Relaxed structures: WS2

One point defect at a time was put into a sheet of WS2: S vacancy; W vacancy; S-on-W antisite. The perfect cell has 36 atoms. Its lattice was held, and the atoms relaxed.

A neutral S vacancy in a sheet of WS2, 36-atom cell, relaxed in PBEsol (GPAW):
35
Lattice="0 10.8964 0 -9.4366 -5.4482 0 0 0 16.1859" pbc="T T F"
S -7.864 -4.54 6.432
S -6.278 -1.833 6.519
S -3.146 -1.817 6.55
S -7.864 0.909 6.55
S -1.565 0.927 6.519
S -9.416 3.629 6.519
S -6.312 3.629 6.519
S -3.145 3.632 6.55
S -0.013 3.616 6.519
S -4.726 6.376 6.519
S -4.718 0.908 6.555
S -1.573 6.356 6.555
W -9.375 -3.668 8.044
W -6.352 -3.668 8.044
W -7.864 4.611 8.044
W -7.864 -0.937 8.09
W -4.722 -0.915 8.116
W -1.548 -0.894 8.09
W -9.432 1.823 8.116
W -6.295 1.823 8.116
W -3.137 1.816 8.116
W -1.569 4.533 8.116
W -4.743 4.555 8.09
W -3.154 7.265 8.116
S -9.399 -1.887 9.65
S -6.328 -1.887 9.65
S -1.493 0.911 9.65
S -9.394 3.7 9.65
S -6.334 3.7 9.65
S -4.798 6.359 9.65
S -3.127 -1.806 9.673
S -7.864 0.887 9.673
S -4.718 0.908 9.686
S -3.164 3.643 9.673
S -1.573 6.356 9.686

A neutral W vacancy in a sheet of WS2, 36-atom cell, relaxed in PBEsol (GPAW):
35
Lattice="0 10.8964 0 -9.4366 -5.4482 0 0 0 16.1859" pbc="T T F"
S -6.337 -1.843 6.538
S -3.176 -1.827 6.525
S -7.87 0.939 6.525
S -4.742 0.887 6.525
S -1.611 0.886 6.525
S -6.261 3.622 6.525
S -3.1 3.606 6.538
S 0 3.676 6.525
S -7.825 6.334 6.525
S -4.694 6.335 6.525
S -1.567 6.387 6.525
S 0 9.133 6.538
W -7.911 -0.888 8.093
W -4.752 -0.927 8.093
W -1.614 -0.877 8.093
W -6.291 1.816 8.093
W -3.139 1.765 8.093
W -4.685 4.521 8.093
W -7.823 4.571 8.093
W -1.525 4.56 8.093
W -6.298 7.213 8.093
W -3.146 7.264 8.093
W 0 7.303 8.093
S -6.337 -1.843 9.648
S -3.1 3.606 9.648
S 0 9.133 9.648
S -3.176 -1.827 9.661
S -7.87 0.939 9.661
S -4.742 0.887 9.661
S -1.611 0.886 9.661
S -6.261 3.622 9.661
S 0 3.676 9.661
S -7.825 6.334 9.661
S -4.694 6.335 9.661
S -1.567 6.387 9.661

A neutral S-on-W antisite in a sheet of WS2, 36-atom cell, relaxed in PBEsol (GPAW):
36
Lattice="0 10.8964 0 -9.4366 -5.4482 0 0 0 16.1859" pbc="T T F"
S -6.324 -1.832 6.515
S -3.199 -1.837 6.515
S -7.888 0.93 6.511
S -4.766 0.877 6.515
S -6.275 3.599 6.515
S -3.15 3.601 6.532
S -0.055 3.71 6.53
S -7.826 6.274 6.53
S -4.714 6.329 6.511
S -1.597 6.391 6.515
S -0.031 9.096 6.532
S -1.64 0.872 6.562
S -8.818 -3.272 8.092
W -7.884 -0.853 8.092
W -4.757 -0.927 8.092
W -1.642 -0.912 8.092
W -6.313 1.797 8.092
W -3.186 1.763 8.092
W -7.847 4.475 8.092
W -4.718 4.518 8.092
W -1.624 4.591 8.092
W -6.255 7.224 8.092
W -3.176 7.26 8.092
W -0.022 7.28 8.092
S -1.64 0.872 9.621
S -6.324 -1.832 9.668
S -3.199 -1.837 9.669
S -7.888 0.93 9.673
S -4.766 0.877 9.669
S -6.275 3.599 9.669
S -3.15 3.601 9.652
S -0.055 3.71 9.653
S -7.826 6.274 9.653
S -4.714 6.329 9.673
S -1.597 6.391 9.669
S -0.031 9.096 9.652
